Relaxed structures: Ta5Mo4Ni

Films of Ta5Mo4Ni were cut with (110) or (101) faces. Each has the bulk's composition, and bare surfaces. Indices refer to the conventional cell of the ordered crystal (P4/mmm). On the cubic axes of the simpler crystal in which Ni and Mo aren't told apart, (110) is of the type {110} and (101) is of the type {510}. The in-plane lattice was held at the bulk's, and all atoms relaxed.

Ta5Mo4Ni (P4/mmm), relaxed in r2SCAN+rVV10:
{"group": "P4/mmm", "cell": {"a": 3.207, "c": 15.625}, "sites": [["Mo", "2h", 0.5, 0.5, 0.1024], ["Mo", "2h", 0.5, 0.5, 0.3089], ["Ni", "1d", 0.5, 0.5, 0.5], ["Ta", "1a", 0, 0, 0], ["Ta", "2g", 0, 0, 0.2055], ["Ta", "2g", 0, 0, 0.4059]]}

The (110) surface of Ta5Mo4Ni (P4/mmm), 9.0 Å film, relaxed in r2SCAN+rVV10:
40
Lattice="15.6255 0 0 0 4.5357 0 0 0 19.7794" pbc="T T F"
Mo 1.57 0 6.486
Mo 4.755 0 6.517
Mo 10.87 0 6.517
Mo 14.056 0 6.486
Ta 0 2.268 6.562
Ta 3.194 2.268 6.564
Ta 6.278 2.268 6.588
Ta 9.348 2.268 6.588
Ta 12.432 2.268 6.564
Ni 7.813 0 6.682
Ta 0 0 8.745
Ta 3.185 0 8.733
Ta 6.33 0 8.711
Ta 9.296 0 8.711
Ta 12.44 0 8.733
Mo 1.596 2.268 8.745
Mo 14.03 2.268 8.745
Mo 4.812 2.268 8.76
Mo 10.813 2.268 8.76
Ni 7.813 2.268 8.962
Ni 7.813 0 10.817
Mo 1.596 0 11.034
Mo 4.812 0 11.019
Mo 10.813 0 11.019
Mo 14.03 0 11.034
Ta 0 2.268 11.035
Ta 3.185 2.268 11.046
Ta 12.44 2.268 11.046
Ta 6.33 2.268 11.069
Ta 9.296 2.268 11.069
Ni 7.813 2.268 13.098
Ta 0 0 13.217
Ta 3.194 0 13.216
Ta 6.278 0 13.192
Ta 9.348 0 13.192
Ta 12.432 0 13.216
Mo 1.57 2.268 13.293
Mo 4.755 2.268 13.263
Mo 10.87 2.268 13.263
Mo 14.056 2.268 13.293

The (101) surface of Ta5Mo4Ni (P4/mmm), 9.4 Å film, relaxed in r2SCAN:
30
Lattice="15.9949 0 0 0 3.216 0 0 0 21.8033" pbc="T T F"
Mo 1.268 1.608 6.679
Ta 9.022 0 6.797
Ta 12.244 0 7.271
Mo 4.529 1.608 7.28
Ta 15.468 0 7.723
Ni 7.43 1.608 7.938
Mo 10.339 1.608 8.336
Ta 2.512 0 8.404
Mo 13.481 1.608 8.924
Ta 5.55 0 8.951
Ta 8.483 0 9.726
Mo 0.598 1.608 9.655
Ta 11.595 0 10.267
Mo 3.741 1.608 10.297
Ta 14.702 0 10.902
Ni 6.705 1.608 10.902
Ta 1.814 0 11.537
Mo 9.669 1.608 11.507
Ta 4.926 0 12.078
Mo 12.811 1.608 12.148
Ta 7.859 0 12.852
Mo 15.924 1.608 12.879
Ta 10.897 0 13.399
Mo 3.07 1.608 13.467
Ni 5.98 1.608 13.866
Ta 13.937 0 14.081
Ta 1.166 0 14.532
Mo 8.881 1.608 14.523
Ta 4.387 0 15.006
Mo 12.141 1.608 15.124

The (101) surface of Ta5Mo4Ni (P4/mmm), 9.4 Å film, relaxed in PBEsol:
30
Lattice="15.8978 0 0 0 3.1959 0 0 0 21.8033" pbc="T T F"
Mo 1.276 1.598 6.722
Ta 8.996 0 6.777
Ta 12.175 0 7.274
Mo 4.529 1.598 7.322
Ta 15.374 0 7.742
Ni 7.351 1.598 7.858
Mo 10.285 1.598 8.341
Ta 2.513 0 8.441
Mo 13.406 1.598 8.938
Ta 5.533 0 9
Ta 8.432 0 9.677
Mo 0.599 1.598 9.666
Ta 11.52 0 10.257
Mo 3.728 1.598 10.318
Ta 14.613 0 10.902
Ni 6.664 1.598 10.902
Ta 1.809 0 11.547
Mo 9.6 1.598 11.485
Ta 4.896 0 12.126
Mo 12.729 1.598 12.137
Ta 7.795 0 12.804
Mo 15.82 1.598 12.866
Ta 10.816 0 13.363
Mo 3.043 1.598 13.462
Ni 5.977 1.598 13.946
Ta 13.851 0 14.061
Ta 1.153 0 14.529
Mo 8.799 1.598 14.481
Ta 4.332 0 15.027
Mo 12.052 1.598 15.081

The (101) surface of Ta5Mo4Ni (P4/mmm), 9.4 Å film, relaxed in r2SCAN+rVV10:
30
Lattice="15.9513 0 0 0 3.2073 0 0 0 21.8033" pbc="T T F"
Mo 1.267 1.604 6.68
Ta 8.991 0 6.797
Ta 12.209 0 7.272
Mo 4.51 1.604 7.284
Ta 15.422 0 7.726
Ni 7.403 1.604 7.941
Mo 10.308 1.604 8.342
Ta 2.506 0 8.413
Mo 13.444 1.604 8.928
Ta 5.536 0 8.957
Ta 8.457 0 9.725
Mo 0.597 1.604 9.656
Ta 11.562 0 10.265
Mo 3.731 1.604 10.298
Ta 14.662 0 10.902
Ni 6.686 1.604 10.902
Ta 1.811 0 11.539
Mo 9.642 1.604 11.505
Ta 4.916 0 12.078
Mo 12.776 1.604 12.147
Ta 7.836 0 12.846
Mo 15.88 1.604 12.875
Ta 10.867 0 13.391
Mo 3.065 1.604 13.462
Ni 5.97 1.604 13.862
Ta 13.903 0 14.078
Ta 1.164 0 14.531
Mo 8.862 1.604 14.52
Ta 4.382 0 15.007
Mo 12.106 1.604 15.123
